Crystal record: BaSr2Mg6N6 (P-31m)

This crystal was derived from SrMg2N2 (P-3m1) by replacing 33.3% of the Sr by Ba in an ordered pattern.

The geometry is from r2SCAN (VASP, 520 eV cutoff) under symmetry constraints. Single-point runs followed with the hybrid HSE06 (VASP).

Computing times, on virtual CPUs of a shared Intel Xeon server
Method | k-points | One run
r2SCAN (VASP) | 5×5×5 | 5.2 min on 1 CPU
mBEEF (VASP) | 5×5×5 | 3.8 min on 2 CPUs
TPSS (VASP) | 5×5×5 | 33 min on 1 CPU
HSEsol (VASP) | 3×3×3 | 7.8 min on 6 CPUs
HSE06 (VASP) | 3×3×3 | 7.9 min on 6 CPUs
One run is the wall time to compute the 15-atom cell from scratch, at fixed geometry with those k-points, plus any analysis of its bands, orbitals and charges, which differs between methods.

For the thermal conductivity, force constants were fitted to randomly displaced supercells, with k-meshes of their own, for the phonons' Boltzmann equation with three-phonon, four-phonon and isotope scattering. The crystal is perfect, ordered and at its 0 K volume, and conduction and scattering by electrons are left out. With r2SCAN or PBEsol, half of about 90 measured crystals came within a fifth and nine in ten within a factor of 2, not counting the softest and most anharmonic, for which no value is given. Heat that tunnels between modes is added, by Wigner's formula. Where no program gave Born charges under r2SCAN, PBEsol's were used, which in eleven tests changed a value by up to 4%. A random alloy can conduct several times less than an ordered one, and tens of times less if its masses differ widely. A learned potential lacks long-range dipole forces, and is typically 10 to 25% from DFT.

Property | Method and value
Band gap (eV) | r2SCAN gives 2.00, HSE06 gives 2.64
Formation energy (eV/atom) | r2SCAN gives −0.866
Volume per atom (Å³) | r2SCAN gives 14.82
Mean lattice thermal conductivity at 300 K (W/(m K)) | r2SCAN gives 6.28

In r2SCAN the gap is indirect; the valence edge is mainly N p.

At 0 K, r2SCAN finds no imaginary vibration at the zone centre. Its r2SCAN energy of mixing from SrMg2N2 and BaMg2N2 in the P-3m1 structure is +11 meV/atom.

The crystal is trigonal (P-31m). Its primitive cell in POSCAR format:
BaSr2Mg6N6
1.0
0 6.2973 0
-5.4536 -3.1487 0
0 0 6.4721
N Mg Ba Sr
6 6 1 2
Direct
0.337 0 0.7137
0.663 0.663 0.7137
0 0.337 0.7137
0 0.663 0.2863
0.337 0.337 0.2863
0.663 0 0.2863
0.3349 0 0.3726
0.6651 0.6651 0.3726
0 0.3349 0.3726
0 0.6651 0.6274
0.3349 0.3349 0.6274
0.6651 0 0.6274
0 0 0
0.3333 0.6667 0
0.6667 0.3333 0